Crystal record: Sc4C2Ge (R3m)

This crystal was derived from Al4C2Si (R3m; itself made from Al4C3 by substitution) by replacing Si by Ge, then replacing Al by Sc.

How was it computed?
We optimised the atoms and lattice with plane-wave rev-vdW-DF2 in Quantum ESPRESSO, keeping the symmetry. We then ran r2SCAN+rVV10 (VASP) on the result.

Computing times, on virtual CPUs of a shared server
Method | k-points | One run
rev-vdW-DF2 (Quantum ESPRESSO) | 13×13×13 | 5.4 min on 16 CPUs
r2SCAN+rVV10 (VASP) | 13×13×13 | not given
One run is the wall time to compute the 7-atom cell from scratch, at fixed geometry with those k-points, plus any analysis of its bands, orbitals and charges, which differs between methods.

A machine-learned potential finds that this structure, once disturbed, distorts and gains at least 338 meV per atom. The density of states is a broadened average over interpolated bands, and can be 20% or more from the value at the Fermi level itself. The formation energy's elemental references include diamond-cubic C.

Where are the atoms?
The crystal is trigonal (R3m). Its primitive cell in POSCAR format:
Sc4C2Ge
1.0
-3.6605 0 0
1.8303 -3.1701 0
1.8303 1.0567 11.1524
C Sc Ge
2 4 1
Direct
0.4354 0.2177 0.653
0.9738 0.9869 0.9607
0.7878 0.8939 0.6817
0.3086 0.1543 0.463
0.3753 0.6877 0.063
0.5825 0.2912 0.8737
0.5367 0.7683 0.305

What does the calculation predict?
Property | rev-vdW-DF2 | r2SCAN+rVV10
Formation energy (eV/atom) | −0.292 | n/a
Volume per atom (Å³) | 18.49 | n/a
Density of states at E_F (states/eV per atom) | 0.50 | 0.41

It has no band gap in rev-vdW-DF2, and the states at the Fermi level are mainly Sc d.